Relaxed structures: Cd2AuAg

The amount of Zn in Cd2AuAg was varied, by putting it in place of one Au atom in cells of 32 and 16 atoms. In each cell the atoms and the lattice relaxed.

Zn substituting for Au in Cd2AuAg (Fm-3m), 12.5% Zn, relaxed in LDA:
{"group": "Fm-3m", "cell": {"a": 13.063}, "sites": [["Ag", "8c", 0.25, 0.25, 0.25], ["Ag", "24e", 0, 0, 0.2497], ["Au", "4b", 0, 0, 0.5], ["Au", "24d", 0, 0.25, 0.25], ["Cd", "32f", 0.1242, 0.1242, 0.1242], ["Cd", "32f", 0.1252, 0.1252, 0.3748], ["Zn", "4a", 0, 0, 0]]}

Zn substituting for Au in Cd2AuAg (Fm-3m), 25% Zn, relaxed in LDA:
{"group": "Pm-3m", "cell": {"a": 6.53}, "sites": [["Ag", "1b", 0.5, 0.5, 0.5], ["Ag", "3d", 0, 0, 0.5], ["Au", "3c", 0, 0.5, 0.5], ["Cd", "8g", 0.2488, 0.2488, 0.2488], ["Zn", "1a", 0, 0, 0]]}
